Computed properties of Mg3HgSe2Te2 (P3m1)

Mg3HgSe2Te2 was built from Cd3HgSe2Te2 (P3m1; itself made from CdTe by substitution) by replacing Cd by Mg.

Our DFT code relaxed the cell in r2SCAN, with our DFT code's soft PAW datasets, plane waves to 500 eV, Gaussian smearing of 0.1 eV. That geometry also served for PBEsol+SOC (VASP). A copy was also relaxed with the hybrid HSE06 (VASP) and PBEsol (our DFT code).

Computing times, on virtual CPUs of a shared AMD EPYC server
Method | k-points | One run
r2SCAN (our DFT code) | 10×10×3 | 1.7 min on 1 CPU
PBEsol (our DFT code) | 10×10×3 | 75 s on 1 CPU
PBEsol+SOC (VASP) | 10×10×3 | not given
MS2 (VASP) | 10×10×3 | not given
HSE12 (our DFT code) | 4×4×1 | 77 s on 1 CPU
HSE06 (VASP) | 4×4×1 | not given
One run is the wall time to compute the 8-atom cell from scratch, at fixed geometry with those k-points, plus any analysis of its bands, orbitals and charges, which differs between methods. Semilocal runs correct the energies, forces and stresses of HSE12 (our DFT code) and HSE06 (VASP) for a coarse k-mesh, and a single run's time leaves them out.

The HSE06 k-mesh is coarse, which can put its gap about 0.05 eV off.

The crystal is trigonal (P3m1). Its primitive cell in extended XYZ format, in Å:
8
Lattice="4.4227 0 0 -2.2113 3.8302 0 0 0 14.3768" pbc="T T T"
Se 0 0 6.305
Se 0 0 13.606
Mg 2.211 1.277 14.257
Mg 0 0 3.724
Mg 2.211 1.277 6.977
Te 2.211 1.277 2.699
Te 2.211 1.277 9.797
Hg 0 0 10.925

Hg has 1 Se at 2.68 and 3 Te at 2.79 Å.

At 0 K, r2SCAN finds no imaginary vibration at the zone centre.

Band gap (eV): r2SCAN gives 1.12, HSE06 gives 1.44, PBEsol gives 0.63, PBEsol+SOC gives 0.33
Formation energy (eV/atom): r2SCAN gives −0.992, HSE06 gives −0.981, PBEsol gives −0.802
Volume per atom (Å³): r2SCAN gives 30.44, HSE06 gives 30.37, PBEsol gives 30.01
Harmonic-mean electron mass (m_e): r2SCAN gives 0.141, HSE06 gives 0.147
Harmonic-mean hole mass (m_e): r2SCAN gives 0.28, HSE06 gives 0.29
Highest TO phonon at Γ (cm⁻¹): r2SCAN gives 301, PBEsol gives 296

In r2SCAN the gap is direct; the valence edge is mainly Te p; the conduction edge is mainly Mg s and Hg s.